Crystal record: Sr2Bi2O4BrCl (Pm)

Sr2Bi2O4BrCl was derived from SrSbO2Cl (P21/m) by making a 1 + 1 superlattice of Cl and Br (010) planes (on the ordered crystal's own axes), then replacing Sb by Bi.

VASP relaxed the cell in HSE06, with PBE PAW potentials (O, Cl, Br, Sr_sv, Bi_d), a 520 eV cutoff, Gaussian smearing of 0.02 eV, 25% exact exchange screened at 0.2 1/Å, and energies, forces and stresses corrected to twice the k-points along each axis by r2SCAN's change. A copy was also relaxed with r2SCAN (VASP) and the machine-learned potential MACE-MPA-0.

Computing times, on virtual CPUs of a shared Intel Xeon server
Method | k-points | One run
HSE06 (VASP) | 4×3×3 | 15 min on 16 CPUs
r2SCAN (VASP) | 7×4×4 | 4 min on 4 CPUs
LAK (VASP) | 7×4×4 | 8 min on 2 CPUs
HLE17 (VASP) | 7×4×4 | 41 min on 2 CPUs
HSE03 (VASP) | 4×2×2 | 3.2 min on 16 CPUs
HSE06+BSE (VASP) | 6×4×3 | 27 min on 16 CPUs
MACE-MPA-0 | n/a | under 1 s on 1 CPU
One run is the wall time to compute the 10-atom cell from scratch, at fixed geometry with those k-points, plus any analysis of its bands, orbitals and charges, which differs between methods. Semilocal runs correct the energies, forces and stresses of HSE06 (VASP) for a coarse k-mesh, and a single run's time leaves them out. The time of a method with +BSE in its name includes its semilocal bands and screening, but not the run whose gap it borrows.

Spin-orbit coupling is left out of the properties listed below, though the crystal holds Bi. The formation energy's elemental references include the Br2 molecule. The HSE06 k-mesh is coarse, which can put its gap about 0.05 eV off.

{"space_group": "Pm (No. 6)", "abc_angstrom": [7.003, 4.253, 7.916], "angles": [90, 104.86, 90], "sites": [["O", "1b", 0.0333, 0.5, 0.9118], ["O", "1a", 0.9607, 0, 0.0846], ["O", "1b", 0.011, 0.5, 0.3429], ["O", "1a", 0.993, 0, 0.6529], ["Br", "1b", 0.4373, 0.5, 0.7024], ["Cl", "1a", 0.5648, 0, 0.3169], ["Sr", "1b", 0.8204, 0.5, 0.5712], ["Sr", "1a", 0.1826, 0, 0.4202], ["Bi", "1b", 0.8403, 0.5, 0.0875], ["Bi", "1a", 0.1567, 0, 0.9097]]}

At 0 K, MACE-MPA-0 finds no imaginary vibration in a supercell of 40 atoms.

Method | Band gap (eV) | Formation energy (eV/atom) | Volume per atom (Å³) | Bulk modulus (GPa)
HSE06 | 4.69 | −2.046 | 22.79 | n/a
r2SCAN | 3.98 | −2.208 | 22.67 | n/a
MACE-MPA-0 | n/a | −2.142 | 23.18 | 35

In HSE06 the gap is indirect. Excitons were added by the Bethe-Salpeter equation (HSE06+BSE, in VASP), on PBEsol bands moved rigidly to the gap of HSE06. In tests, such excitons' binding energies lay up to 35% above those of published calculations. The ions are held still. In a polar crystal their screening weakens the real binding, at times severalfold if it is well under 1 eV. The equation's k-mesh and limited bands can put its refractive index 5% off, or 10% near the absorption edge. HSE06's gap is often 1 to 3 eV too narrow in a wide-gap crystal, and about 1 eV in a thin film, which puts the excitons too low by as much, and an index up to 15% too high. In HSE06+BSE, the lowest direct exciton's binding energy is 0.91 eV, the lowest bright exciton's energy is 4.13 eV and the mean refractive index at 589 nm is 2.17. The binding energy counts from the smallest direct gap, and that exciton is bright.